Relaxed structures: In3Ga2As3Sb2

Films of In3Ga2As3Sb2 with (11-20) faces were cut to different thicknesses. Each has the bulk's composition, and bare surfaces. Indices refer to the conventional cell of the ordered crystal (R3m). The in-plane lattice was held at the bulk's, and all atoms relaxed.

In3Ga2As3Sb2 (R3m), relaxed in r2SCAN (VASP):
{"group": "R3m", "cell": {"a": 4.329, "c": 53.166}, "sites": [["As", "3a", 0, 0, 0.1971], ["As", "3a", 0, 0, 0.4044], ["As", "3a", 0, 0, 0.597], ["Ga", "3a", 0, 0, 0.4507], ["Ga", "3a", 0, 0, 0.8508], ["In", "3a", 0, 0, 0.0546], ["In", "3a", 0, 0, 0.247], ["In", "3a", 0, 0, 0.6463], ["Sb", "3a", 0, 0, 0.0014], ["Sb", "3a", 0, 0, 0.8006]]}

In3Ga2As3Sb2 (R3m), relaxed in PBEsol (VASP):
{"group": "R3m", "cell": {"a": 4.314, "c": 52.948}, "sites": [["As", "3a", 0, 0, 0.197], ["As", "3a", 0, 0, 0.4044], ["As", "3a", 0, 0, 0.597], ["Ga", "3a", 0, 0, 0.4508], ["Ga", "3a", 0, 0, 0.8509], ["In", "3a", 0, 0, 0.0546], ["In", "3a", 0, 0, 0.247], ["In", "3a", 0, 0, 0.6463], ["Sb", "3a", 0, 0, 0.0014], ["Sb", "3a", 0, 0, 0.8007]]}

The (11-20) surface of In3Ga2As3Sb2 (R3m), 4.3 Å film, relaxed in r2SCAN (VASP):
20
Lattice="17.8967 0.0016 0 -1.0478 7.4245 0 0 0 15.1574" pbc="T T F"
Sb -0.322 3.531 5.954
As 14.362 0.412 6.228
Sb 6.953 2.16 6.218
As 2.933 6.674 6.255
As 10.051 4.949 6.528
In 16.663 1.187 7.243
In 2.094 4.361 7.19
Ga 5.066 7.292 7.236
Ga 9.279 2.767 7.317
In 12.428 5.653 7.387
In 12.952 1.941 7.77
Ga 8.755 6.479 7.841
Ga 5.59 3.58 7.921
In 16.139 4.899 7.915
In 2.618 0.649 7.968
As 10.575 1.236 8.629
As 3.457 2.962 8.903
As 13.838 4.124 8.929
Sb 6.429 5.872 8.939
Sb -0.846 7.244 9.204

The (11-20) surface of In3Ga2As3Sb2 (R3m), 4.3 Å film, relaxed in PBEsol (VASP):
20
Lattice="17.824 -0.0001 0 -1.0443 7.3995 0 0 0 15.1574" pbc="T T F"
Sb -0.311 3.501 5.959
As 14.304 0.419 6.221
Sb 6.929 2.146 6.21
As 2.92 6.65 6.242
As 10.011 4.932 6.5
In 2.079 4.352 7.206
In 16.593 1.178 7.265
Ga 9.241 2.76 7.326
Ga 5.042 7.268 7.251
In 12.373 5.641 7.387
In 12.896 1.941 7.77
Ga 8.719 6.46 7.832
Ga 5.564 3.568 7.907
In 16.071 4.877 7.892
In 2.602 0.653 7.951
As 10.533 1.232 8.657
As 3.442 2.95 8.915
As 13.782 4.119 8.937
Sb 6.406 5.845 8.947
Sb -0.833 7.201 9.199

The (11-20) surface of In3Ga2As3Sb2 (R3m), 6.5 Å film, relaxed in r2SCAN (VASP):
30
Lattice="17.8967 0.0016 0 -1.0478 7.4245 0 0 0 17.3147" pbc="T T F"
Sb -0.51 3.808 6.014
Sb 6.857 2.285 6.24
As 14.03 0.722 6.25
As 2.838 6.77 6.259
As 9.862 5.096 6.474
In 16.553 1.233 6.741
In 2.159 4.291 6.841
In 12.384 5.686 6.92
Ga 5.117 7.25 6.904
Ga 9.329 2.767 7.062
In 3.041 0.232 8.657
As 10.539 1.274 8.657
In 13.213 1.631 8.657
As 3.497 2.873 8.657
Ga 5.981 3.155 8.657
As 13.793 4.251 8.657
In 16.47 4.524 8.657
Sb 6.47 5.797 8.657
Ga 9.13 6.117 8.657
Sb -0.849 7.286 8.657
Ga 9.329 2.767 10.252
In 12.384 5.686 10.395
Ga 5.117 7.25 10.41
In 2.159 4.291 10.474
In 16.553 1.233 10.574
As 9.862 5.096 10.841
As 14.03 0.722 11.065
Sb 6.857 2.285 11.075
As 2.838 6.77 11.056
Sb -0.51 3.808 11.301

The (11-20) surface of In3Ga2As3Sb2 (R3m), 6.5 Å film, relaxed in PBEsol (VASP):
30
Lattice="17.824 -0.0001 0 -1.0443 7.3995 0 0 0 17.3147" pbc="T T F"
Sb -0.512 3.799 6.026
Sb 6.82 2.276 6.239
As 13.971 0.735 6.25
As 2.816 6.756 6.254
As 9.811 5.083 6.465
In 16.49 1.231 6.773
In 2.14 4.287 6.865
In 12.328 5.679 6.935
Ga 5.095 7.222 6.925
Ga 9.283 2.755 7.076
In 3.046 0.22 8.657
As 10.501 1.259 8.657
In 13.168 1.619 8.657
As 3.488 2.86 8.657
Ga 5.975 3.124 8.657
As 13.737 4.236 8.657
In 16.409 4.483 8.657
Sb 6.455 5.763 8.657
Ga 9.112 6.087 8.657
Sb -0.831 7.241 8.657
Ga 9.283 2.755 10.239
In 2.14 4.287 10.45
In 12.328 5.679 10.379
Ga 5.095 7.222 10.39
In 16.49 1.231 10.541
As 9.811 5.083 10.85
As 13.971 0.735 11.065
Sb 6.82 2.276 11.076
As 2.816 6.756 11.061
Sb -0.512 3.799 11.289

The (11-20) surface of In3Ga2As3Sb2 (R3m), 8.6 Å film, relaxed in r2SCAN (VASP):
40
Lattice="17.8967 0.0016 0 -1.0478 7.4245 0 0 0 19.4721" pbc="T T F"
Sb -0.501 3.784 5.84
As 14.04 0.693 6.204
Sb 6.885 2.283 6.216
As 2.855 6.777 6.231
As 9.832 5.104 6.591
In 16.53 1.295 6.803
In 2.073 4.35 6.918
Ga 5.092 7.3 6.999
In 12.328 5.739 7.096
Ga 9.28 2.789 7.234
In 16.361 4.629 8.36
In 2.957 0.325 8.516
In 13.176 1.703 8.504
Ga 5.868 3.252 8.499
As 10.53 1.319 8.748
As 3.421 2.942 8.689
As 13.745 4.291 8.74
Ga 9.048 6.202 8.671
Sb -0.901 7.337 8.702
Sb 6.398 5.857 8.756
As 14.269 0.579 10.732
Sb 6.922 2.145 10.716
As 10.006 5.031 10.724
Ga 9.572 2.49 10.801
Sb -0.378 3.625 10.77
As 2.897 6.654 10.783
In 2.433 4.038 10.956
In 12.653 5.416 10.968
Ga 5.345 6.965 10.974
In 16.885 0.917 11.113
Ga 8.756 6.502 12.238
In 12.852 2.026 12.376
Ga 5.616 3.588 12.473
In 2.597 0.637 12.554
In 16.006 5.008 12.669
As 10.356 1.392 12.881
As 3.379 3.064 13.241
As 13.516 4.405 13.268
Sb 6.361 5.995 13.256
Sb 0.023 0.072 13.632

The (11-20) surface of In3Ga2As3Sb2 (R3m), 8.6 Å film, relaxed in PBEsol (VASP):
40
Lattice="17.824 -0.0001 0 -1.0443 7.3995 0 0 0 19.4721" pbc="T T F"
Sb -0.5 3.764 5.844
As 13.989 0.695 6.208
Sb 6.857 2.268 6.211
As 2.835 6.756 6.231
As 9.78 5.09 6.59
In 16.465 1.297 6.852
In 2.045 4.344 6.951
Ga 5.067 7.275 7.03
In 12.268 5.73 7.128
Ga 9.235 2.78 7.255
In 16.297 4.609 8.346
In 2.95 0.32 8.519
In 13.13 1.696 8.504
Ga 5.85 3.235 8.485
As 3.406 2.93 8.697
Ga 9.017 6.182 8.677
Sb -0.891 7.305 8.732
As 10.494 1.309 8.758
As 13.693 4.276 8.751
Sb 6.375 5.83 8.778
As 14.215 0.576 10.721
Sb 6.897 2.131 10.694
Sb -0.369 3.605 10.74
As 9.972 5.008 10.714
Ga 9.539 2.482 10.795
As 2.884 6.63 10.775
In 2.428 4.019 10.953
In 12.608 5.396 10.968
Ga 5.328 6.935 10.987
In 16.819 0.909 11.126
Ga 8.713 6.48 12.217
In 12.79 2.031 12.345
Ga 5.589 3.575 12.442
In 2.567 0.645 12.521
In 15.943 4.997 12.62
As 10.302 1.39 12.882
As 3.357 3.057 13.241
As 13.467 4.394 13.264
Sb 6.335 5.968 13.261
Sb 0.022 0.064 13.629
